Relaxed structures: PtTa2S4Se2

In PtTa2S4Se2, every Pt atom was replaced by Pd or Sn. Each began in the structure of PtTa2S4Se2, and the atoms and the lattice relaxed within its symmetry.

PdTa2S4Se2 (C2/m), relaxed in BEEF-vdW (VASP):
{"group": "C2/m", "cell": {"a": 13.167, "b": 3.325, "c": 10.366, "beta": 117.5}, "sites": [["Pd", "2a", 0, 0, 0], ["S", "4i", 0.1733, 0.5, 0.5441], ["S", "4i", 0.2021, 0, 0.1311], ["Se", "4i", 0.0102, 0, 0.2468], ["Ta", "4i", 0.1802, 0.5, 0.2955]]}

SnTa2S4Se2 (C2/m), relaxed in rVV10 (our DFT code):
{"group": "C2/m", "cell": {"a": 12.269, "b": 3.305, "c": 10.515, "beta": 107.24}, "sites": [["S", "4i", 0.1629, 0.5, 0.5469], ["S", "4i", 0.2359, 0, 0.1488], ["Se", "4i", 0.0247, 0, 0.2825], ["Sn", "2a", 0, 0, 0], ["Ta", "4i", 0.2011, 0.5, 0.3108]]}

SnTa2S4Se2 (C2/m), relaxed in BEEF-vdW (VASP):
{"group": "C2/m", "cell": {"a": 13.118, "b": 3.29, "c": 10.73, "beta": 110.7}, "sites": [["S", "4i", 0.1721, 0.5, 0.5462], ["S", "4i", 0.2233, 0, 0.154], ["Se", "4i", 0.0279, 0, 0.2795], ["Sn", "2a", 0, 0, 0], ["Ta", "4i", 0.1945, 0.5, 0.312]]}

SnTa2S4Se2 (C2/m), relaxed in HSE06+D3(BJ) (our DFT code):
{"group": "C2/m", "cell": {"a": 11.54, "b": 3.23, "c": 10.177, "beta": 107.38}, "sites": [["S", "4i", 0.1578, 0.5, 0.5434], ["S", "4i", 0.2395, 0, 0.1447], ["Se", "4i", 0.0193, 0, 0.2767], ["Sn", "2a", 0, 0, 0], ["Ta", "4i", 0.2027, 0.5, 0.3098]]}
